Relaxed structures: TiAu2Ga

In TiAu2Ga, a fraction x of the Au atoms was replaced by Ag. Every composition used one cell of 8 atoms with 4 of these sites, and the atoms and the lattice relaxed.

TiAu2Ga (P4/mmm), spin-polarized, relaxed in r2SCAN:
{"group": "P4/mmm", "cell": {"a": 3.056, "c": 7.242}, "sites": [["Au", "2g", 0, 0, 0.2491], ["Ga", "1c", 0.5, 0.5, 0], ["Ti", "1d", 0.5, 0.5, 0.5]]}

TiAu2Ga (P4/mmm), spin-polarized, relaxed in HSE06:
{"group": "P4/mmm", "cell": {"a": 3.042, "c": 7.353}, "sites": [["Au", "2g", 0, 0, 0.2499], ["Ga", "1c", 0.5, 0.5, 0], ["Ti", "1d", 0.5, 0.5, 0.5]]}

Ti2AgAu3Ga2 (P4mm), spin-polarized, relaxed in PBEsol:
{"group": "P4mm", "cell": {"a": 4.271, "c": 7.231}, "sites": [["Ag", "1a", 0, 0, 0.7582], ["Au", "1a", 0, 0, 0.249], ["Au", "1b", 0.5, 0.5, 0.2509], ["Au", "1b", 0.5, 0.5, 0.7471], ["Ga", "2c", 0, 0.5, 0.0002], ["Ti", "2c", 0, 0.5, 0.4972]]}

Ti2AgAu3Ga2 (P4mm), spin-polarized, relaxed in HSE06:
{"group": "P4mm", "cell": {"a": 4.272, "c": 7.47}, "sites": [["Ag", "1a", 0, 0, 0.7597], ["Au", "1a", 0, 0, 0.2487], ["Au", "1b", 0.5, 0.5, 0.2492], ["Au", "1b", 0.5, 0.5, 0.7468], ["Ga", "2c", 0, 0.5, 0.0019], ["Ti", "2c", 0, 0.5, 0.4959]]}

TiAgAuGa (P4/nmm), spin-polarized, relaxed in PBEsol:
{"group": "P4/nmm", "origin": 2, "cell": {"a": 4.234, "c": 7.337}, "sites": [["Ag", "2c", 0.25, 0.25, 0.2417], ["Au", "2c", 0.25, 0.25, 0.7487], ["Ga", "2a", 0.25, 0.75, 0], ["Ti", "2b", 0.25, 0.75, 0.5]]}

TiAgAuGa (P4/nmm), spin-polarized, relaxed in HSE06:
{"group": "P4/nmm", "origin": 2, "cell": {"a": 4.244, "c": 7.564}, "sites": [["Ag", "2c", 0.25, 0.25, 0.2403], ["Au", "2c", 0.25, 0.25, 0.7485], ["Ga", "2a", 0.25, 0.75, 0], ["Ti", "2b", 0.25, 0.75, 0.5]]}

Ti2Ag3AuGa2 (P4mm), spin-polarized, relaxed in PBEsol:
{"group": "P4mm", "cell": {"a": 4.196, "c": 7.474}, "sites": [["Ag", "1a", 0, 0, 0.7554], ["Ag", "1b", 0.5, 0.5, 0.2403], ["Ag", "1b", 0.5, 0.5, 0.7568], ["Au", "1a", 0, 0, 0.2521], ["Ga", "2c", 0, 0.5, 0.0005], ["Ti", "2c", 0, 0.5, 0.4972]]}

Ti2Ag3AuGa2 (P4mm), spin-polarized, relaxed in HSE06:
{"group": "P4mm", "cell": {"a": 4.217, "c": 7.699}, "sites": [["Ag", "1a", 0, 0, 0.7556], ["Ag", "1b", 0.5, 0.5, 0.2388], ["Ag", "1b", 0.5, 0.5, 0.7572], ["Au", "1a", 0, 0, 0.2525], ["Ga", "2c", 0, 0.5, 0.0021], ["Ti", "2c", 0, 0.5, 0.4958]]}

TiAg2Ga (P4/mmm), spin-polarized, relaxed in r2SCAN:
{"group": "P4/mmm", "cell": {"a": 2.95, "c": 7.783}, "sites": [["Ag", "2g", 0, 0, 0.2427], ["Ga", "1c", 0.5, 0.5, 0], ["Ti", "1d", 0.5, 0.5, 0.5]]}

TiAg2Ga (P4/mmm), spin-polarized, relaxed in PBEsol:
{"group": "P4/mmm", "cell": {"a": 2.939, "c": 7.609}, "sites": [["Ag", "2g", 0, 0, 0.2434], ["Ga", "1c", 0.5, 0.5, 0], ["Ti", "1d", 0.5, 0.5, 0.5]]}

TiAg2Ga (P4/mmm), spin-polarized, relaxed in HSE06:
{"group": "P4/mmm", "cell": {"a": 2.962, "c": 7.825}, "sites": [["Ag", "2g", 0, 0, 0.2431], ["Ga", "1c", 0.5, 0.5, 0], ["Ti", "1d", 0.5, 0.5, 0.5]]}
